Computed properties of Pb2HfTiSe6 (Pmm2)

Pb2HfTiSe6 was modelled from Pb2HfTiO6 (Pmm2; itself made from BaTiO3 by substitution) by replacing O by Se.

The geometry is from PBE (GPAW, 800 eV cutoff) under symmetry constraints. Single-point runs followed with the hybrid B3LYP (VASP) and local-orbital PBE+U (SIESTA; U = 3.5 eV on Ti 3d). Values from PBEsol+U (VASP; U = 4.2 eV on Ti d) follow a separate relaxation.

Computing times, on virtual CPUs of a shared server
Method | k-points | One run
PBE (GPAW) | 5×3×5 | 3.4 min on 6 CPUs
PBEsol+U (VASP) | 5×3×5 | not given
PBE+U (SIESTA) | 5×3×5 | not given
r2SCAN (VASP) | 5×3×5 | not given
B3LYP (VASP) | 3×2×3 | not given
One run is the wall time to compute the 10-atom cell from scratch, at fixed geometry with those k-points, plus any analysis of its bands, orbitals and charges, which differs between methods.

A machine-learned potential finds that this structure, once disturbed, distorts and gains at least 65 meV per atom. The B3LYP k-mesh misses a band edge, which was reached by a step of 0.52 eV along the PBE bands. Spin-orbit coupling is left out of the properties listed below, though the crystal holds Pb.

The crystal is orthorhombic (Pmm2). Its primitive cell in fractional coordinates:
a, b, c = 5.016, 9.958, 6.028 Å; α, β, γ = 90°, 90°, 90°
Se 0.5 0 0.9958
Se 0 0.244 0.0069
Se 0 0 0.4923
Se 0.5 0.5 0.0119
Se 0 0.756 0.0069
Se 0 0.5 0.4682
Ti 0 0 0.8695
Hf 0 0.5 0.87
Pb 0.5 0.2459 0.2793
Pb 0.5 0.7541 0.2793

Hf has 5 Se at 2.42 to 2.68 Å; Ti has 5 Se at 2.27 to 2.62 Å; Pb has 4 Se at 2.99 to 3.00 Å.

Property | Method and value
Band gap (eV) | PBE gives 0.23, B3LYP gives 1.51, PBEsol+U gives 0.58, PBE+U gives 0.61
Formation energy (eV/atom) | PBE gives −0.773
Volume per atom (Å³) | PBE gives 30.11, PBEsol+U gives 27.43
Harmonic-mean electron mass (m_e) | PBE+U gives 0.855

At 0 K, the machine-learned potential SevenNet-0 finds a vibration that is very soft or unstable.